Relaxed structures: Ti4C3Sb

The amount of N in Ti4C3Sb was varied, by putting it in place of one C atom (site 2 of 2) in cells of 48 and 16 atoms. In each cell the atoms and the lattice relaxed.

Ti4C3Sb (P63/mmc), relaxed in PBEsol (Quantum ESPRESSO):
{"group": "P6_3/mmc", "cell": {"a": 3.119, "c": 23.037}, "sites": [["C", "2a", 0, 0, 0], ["C", "4f", "1/3", "2/3", 0.6077], ["Sb", "2c", "1/3", "2/3", 0.25], ["Ti", "4e", 0, 0, 0.1533], ["Ti", "4f", "1/3", "2/3", 0.0513]]}

N substituting for C (site 2 of 2) in Ti4C3Sb (P63/mmc), 5.56% N, relaxed in r2SCAN (VASP):
{"group": "P31m", "cell": {"a": 5.45, "c": 23.222}, "sites": [["C", "1a", 0, 0, 0.8913], ["C", "2b", "1/3", "2/3", 0.6083], ["C", "2b", "1/3", "2/3", 0.8914], ["C", "3c", 0, 0.3334, 0.1081], ["C", "3c", 0, 0.3335, 0.3922], ["C", "3c", 0, 0.6667, 0.9997], ["C", "3c", 0, 0.6669, 0.5006], ["N", "1a", 0, 0, 0.6084], ["Sb", "1a", 0, 0, 0.2502], ["Sb", "2b", "1/3", "2/3", 0.2502], ["Sb", "3c", 0, 0.3337, 0.7495], ["Ti", "1a", 0, 0, 0.051], ["Ti", "1a", 0, 0, 0.4494], ["Ti", "2b", "1/3", "2/3", 0.051], ["Ti", "2b", "1/3", "2/3", 0.4493], ["Ti", "3c", 0, 0.3333, 0.9485], ["Ti", "3c", 0, 0.3346, 0.5516], ["Ti", "3c", 0, 0.6667, 0.1531], ["Ti", "3c", 0, 0.6667, 0.8463], ["Ti", "3c", 0, 0.6668, 0.3472], ["Ti", "3c", 0, 0.6692, 0.653]]}

N substituting for C (site 2 of 2) in Ti4C3Sb (P63/mmc), 5.56% N, relaxed in PBEsol (Quantum ESPRESSO):
{"group": "P31m", "cell": {"a": 5.399, "c": 23.029}, "sites": [["C", "1a", 0, 0, 0.1081], ["C", "2b", "1/3", "2/3", 0.108], ["C", "2b", "1/3", "2/3", 0.3923], ["C", "3c", 0, 0.3334, 0.8924], ["C", "3c", 0, 0.3335, 0.6072], ["C", "3c", 0, 0.6667, 0.0002], ["C", "3c", 0, 0.6668, 0.4995], ["N", "1a", 0, 0, 0.3924], ["Sb", "1a", 0, 0, 0.7498], ["Sb", "2b", "1/3", "2/3", 0.7498], ["Sb", "3c", 0, 0.3339, 0.2504], ["Ti", "1a", 0, 0, 0.5507], ["Ti", "1a", 0, 0, 0.949], ["Ti", "2b", "1/3", "2/3", 0.5506], ["Ti", "2b", "1/3", "2/3", 0.949], ["Ti", "3c", 0, 0.3334, 0.0514], ["Ti", "3c", 0, 0.3336, 0.4484], ["Ti", "3c", 0, 0.6667, 0.847], ["Ti", "3c", 0, 0.6667, 0.1534], ["Ti", "3c", 0, 0.6667, 0.6526], ["Ti", "3c", 0, 0.6696, 0.3474]]}

N substituting for C (site 2 of 2) in Ti4C3Sb (P63/mmc), 16.7% N, relaxed in r2SCAN (VASP):
16
Lattice="3.1438 0 0 -1.5719 2.7226 0 0 0 23.1434" pbc="T T T"
Ti 0 1.815 1.177
C 1.572 0.908 2.501
Ti 0 0 3.552
Sb 0 1.815 5.799
Ti 0 0 8.049
C 1.572 0.908 9.096
Ti 0 1.815 10.421
C 0 0 11.613
Ti 1.572 0.908 12.786
N 0 1.815 14.079
Ti 0 0 15.096
Sb 1.572 0.908 17.318
Ti 0 0 19.561
C 0 1.815 20.61
Ti 1.572 0.908 21.935
C 0 0 23.127

N substituting for C (site 2 of 2) in Ti4C3Sb (P63/mmc), 16.7% N, relaxed in PBEsol (Quantum ESPRESSO):
16
Lattice="3.1141 0 0 -1.5571 2.6969 0 0 0 22.9602" pbc="T T T"
Ti 0 1.798 1.167
C 1.557 0.899 2.467
Ti 0 0 3.518
Sb 0 1.798 5.752
Ti 0 0 7.989
C 1.557 0.899 9.037
Ti 0 1.798 10.341
C 0 0 11.518
Ti 1.557 0.899 12.689
N 0 1.798 13.954
Ti 0 0 14.965
Sb 1.557 0.899 17.186
Ti 0 0 19.412
C 0 1.798 20.46
Ti 1.557 0.899 21.763
C 0 0 22.944
